Relaxed structures: SbInSe2Te

In SbInSe2Te, every Sb atom was replaced by Al, As or Bi. Each began in the structure of SbInSe2Te, and the atoms and the lattice relaxed within its symmetry.

SbInSe2Te (R3m), relaxed in vdW-DF-C09 (SIESTA):
{"group": "R3m", "cell": {"a": 4.148, "c": 28.264}, "sites": [["In", "3a", 0, 0, 0.4024], ["Sb", "3a", 0, 0, 0.6078], ["Se", "3a", 0, 0, 0.0072], ["Se", "3a", 0, 0, 0.2205], ["Te", "3a", 0, 0, 0.7912]]}

AlInSe2Te (R3m), relaxed in vdW-DF-C09 (SIESTA):
{"group": "R3m", "cell": {"a": 3.876, "c": 29.015}, "sites": [["Al", "3a", 0, 0, 0.6076], ["In", "3a", 0, 0, 0.3974], ["Se", "3a", 0, 0, 0.233], ["Se", "3a", 0, 0, 0.999], ["Te", "3a", 0, 0, 0.7921]]}

BiInSe2Te (R3m), relaxed in vdW-DF-C09 (SIESTA):
{"group": "R3m", "cell": {"a": 4.19, "c": 28.556}, "sites": [["Bi", "3a", 0, 0, 0.3925], ["In", "3a", 0, 0, 0.5966], ["Se", "3a", 0, 0, 0.7812], ["Se", "3a", 0, 0, 0.9912], ["Te", "3a", 0, 0, 0.2094]]}
